Crystal record: Hg2Cd3S3Se2 (Imm2)

Hg2Cd3S3Se2 was derived from Mg2Cd3S3Se2 (Imm2; itself made from CdS by substitution) by replacing Mg by Hg.

HSE06: hybrid DFT (VASP), gave the structure
r2SCAN: meta-GGA DFT (VASP), relaxed for itself
MACE-MPA-0: machine-learned potential, relaxed for itself

Computing times, on virtual CPUs of a shared AMD EPYC server
Method | k-points | One run
HSE06 (VASP) | 3×3×3 | 6.9 min on 12 CPUs
r2SCAN (VASP) | 6×6×6 | 4.3 min on 8 CPUs
mBJ (VASP) | 6×6×6 | 7.7 min on 2 CPUs
TM (VASP) | 6×6×6 | 8.5 min on 4 CPUs
HSE12 (VASP) | 3×3×3 | 5.4 min on 16 CPUs
MACE-MPA-0 | n/a | under 1 s on 1 CPU
One run is the wall time to compute the 10-atom cell from scratch, at fixed geometry with those k-points, plus any analysis of its bands, orbitals and charges, which differs between methods. Semilocal runs correct the energies, forces and stresses of HSE06 (VASP) for a coarse k-mesh, and a single run's time leaves them out.

Spin-orbit coupling is left out of the properties listed below, though the crystal holds Hg. The formation energy's elemental references include the S8 molecule. The HSE06 k-mesh is coarse, which can put its gap about 0.1 eV off.

data_Hg2Cd3S3Se2
_symmetry_space_group_name_H-M 'Imm2'
_symmetry_Int_Tables_number 44
_cell_length_a 4.252
_cell_length_b 4.252
_cell_length_c 29.988
_cell_angle_alpha 90
_cell_angle_beta 90
_cell_angle_gamma 90
loop_
_atom_site_label
_atom_site_fract_x
_atom_site_fract_y
_atom_site_fract_z
Hg1 0 0 0.0058
Hg2 0 0 0.198
S1 0.5 0 0.2466
S2 0 0.5 0.1496
S3 0.5 0 0.0544
Se1 0 0.5 0.347
Se2 0.5 0 0.4524
Cd1 0 0 0.3997
Cd2 0 0 0.7943
Cd3 0 0 0.602

Property | HSE06 | r2SCAN | MACE-MPA-0
Band gap (eV) | 1.08 | 0.53 | n/a
Formation energy (eV/atom) | −0.540 | −0.540 | −0.442
Volume per atom (Å³) | 27.10 | 27.08 | 28.18
Bulk modulus (GPa) | n/a | n/a | 45
Harmonic-mean electron mass (m_e) | n/a | 0.065 | n/a
Harmonic-mean hole mass (m_e) | n/a | 0.19 | n/a

In HSE06 the gap is direct; the valence edge is mainly Se p and S p. Local-orbital vdW-DF2 in the program SIESTA disagrees on the band gap, giving 0.08 eV. PBEsol in the program VASP disagrees on the band gap, giving 0.09 eV.

At 0 K, MACE-MPA-0 finds no imaginary vibration in a supercell of 40 atoms.